Crystal record: ScFBrI (R3m)

ScFBrI was built from YHBrI (R3m) by replacing Y by Sc, then replacing H by F.

We optimised the atoms and lattice with plane-wave HSE06+D3 in VASP, keeping the symmetry. We then ran RPA@r2SCAN (VASP) on the result. For comparison we relaxed it with r2SCAN+D3(BJ) (our DFT code).

Computing times, on virtual CPUs of a shared AMD EPYC server
Method | k-points | One run
HSE06+D3 (VASP) | 4×4×4 | not given
r2SCAN+D3(BJ) (our DFT code) | 9×9×9 | 58 s on 1 CPU
r2SCAN+rVV10 (VASP) | 9×9×9 | not given
DD-PBE0 (VASP) | 5×5×5 | not given
RPA@r2SCAN (VASP) | n/a | not given
One run is the wall time to compute the 4-atom cell from scratch, at fixed geometry with those k-points, plus any analysis of its bands, orbitals and charges, which differs between methods. One run of DD-PBE0 (VASP) leaves out the run for its permittivity. Semilocal runs correct the energies, forces and stresses of HSE06+D3 (VASP) for a coarse k-mesh, and a single run's time leaves them out. The RPA's time for a cell covers about twenty starts of its program, on the primitive cell and several k-meshes, which count as one run.

Spin-orbit coupling is left out of the properties listed below, though the crystal holds I. The formation energy's elemental references include the Br2 molecule and the I2 molecule. The RPA's numerical error is about 5 meV per atom in a crystal with a clear gap and 15 in one without, or at times three times that, so it doesn't resolve smaller differences. HSE06+D3 (VASP): In tests on layered crystals, this functional mostly had a layer's own lattice within 1%, but put the layers 2 to 3% too far apart. The HSE06+D3 k-mesh is coarse, which can put its gap about 0.05 eV off.

The crystal is trigonal (R3m). Its primitive cell in fractional coordinates:
a, b, c = 3.826, 3.826, 7.825 Å; α, β, γ = 104.15°, 104.15°, 60°
F 0.6665 0.6665 0.9995
Br 0.4146 0.4146 0.2437
Sc 0.9998 0.9998 0.9995
I 0.2398 0.2398 0.7195

Property | HSE06+D3 | r2SCAN+D3(BJ) | RPA@r2SCAN
Band gap (eV) | 2.66 | 1.88 | n/a
Formation energy (eV/atom) | n/a | −2.576 | −2.440
Volume per atom (Å³) | 23.80 | 23.19 | n/a
Highest TO phonon at Γ (cm⁻¹) | 337 | 332 | n/a

In HSE06+D3 the gap is direct; the valence edge is mainly I p; the conduction edge is mainly Sc d.

At 0 K, HSE06+D3 finds no imaginary vibration at the zone centre, though the machine-learned potential SevenNet-l3i5+D3(BJ) finds a vibration that is very soft or unstable.